Relaxed structures: CoNiGeSi

Films of CoNiGeSi with (001) faces were cut to different thicknesses. Each has the bulk's composition, and bare surfaces. Indices refer to the conventional cell of the ordered crystal (P21). The in-plane lattice was held at the bulk's, and all atoms relaxed.

The (001) surface of CoNiGeSi (P21), 4.5 Å film, relaxed in PBEsol:
8
Lattice="4.4984 0 0 0 4.5125 0 0 0 16.1275" pbc="T T F"
Ge 0.741 2.744 6.451
Co 1.566 0.464 6.761
Si 3.781 0.408 7.264
Ni 2.908 2.658 7.398
Ni 0.659 1.82 8.73
Si 1.532 4.07 8.864
Co 3.816 4.014 9.366
Ge 2.99 1.734 9.676

The (001) surface of CoNiGeSi (P21), 9.1 Å film, relaxed in PBEsol:
16
Lattice="4.4984 0 0 0 4.5125 0 0 0 20.6526" pbc="T T F"
Ge 0.797 2.75 6.363
Co 1.589 0.494 6.75
Si 3.824 0.415 7.229
Ni 2.914 2.763 7.458
Ni 0.611 1.812 8.714
Si 1.491 4.093 8.784
Ge 2.926 1.765 9.57
Co 3.841 4.004 9.673
Co 1.592 0.439 10.979
Ge 0.677 2.678 11.083
Si 3.74 0.35 11.868
Ni 2.861 2.631 11.938
Ni 0.665 1.68 13.195
Si 1.574 4.029 13.424
Co 3.838 3.949 13.902
Ge 3.046 1.693 14.29

The (001) surface of CoNiGeSi (P21), 13.6 Å film, relaxed in PBEsol:
24
Lattice="4.4984 0 0 0 4.5125 0 0 0 25.1776" pbc="T T F"
Ge 0.811 2.754 6.344
Co 1.602 0.503 6.749
Si 3.838 0.426 7.193
Ni 2.927 2.777 7.456
Ni 0.62 1.804 8.712
Si 1.489 4.089 8.771
Ge 2.926 1.752 9.554
Co 3.846 4.003 9.693
Co 1.602 0.431 11.025
Ge 0.691 2.648 11.025
Si 3.775 0.334 11.874
Ni 2.865 2.692 11.974
Ni 0.616 1.717 13.204
Si 1.526 4.075 13.304
Ge 2.94 1.761 14.153
Co 3.851 3.978 14.153
Co 1.597 0.406 15.484
Ge 0.677 2.657 15.624
Si 3.739 0.32 16.406
Ni 2.869 2.605 16.466
Ni 0.677 1.632 17.721
Si 1.589 3.983 17.984
Co 3.851 3.906 18.429
Ge 3.06 1.655 18.833
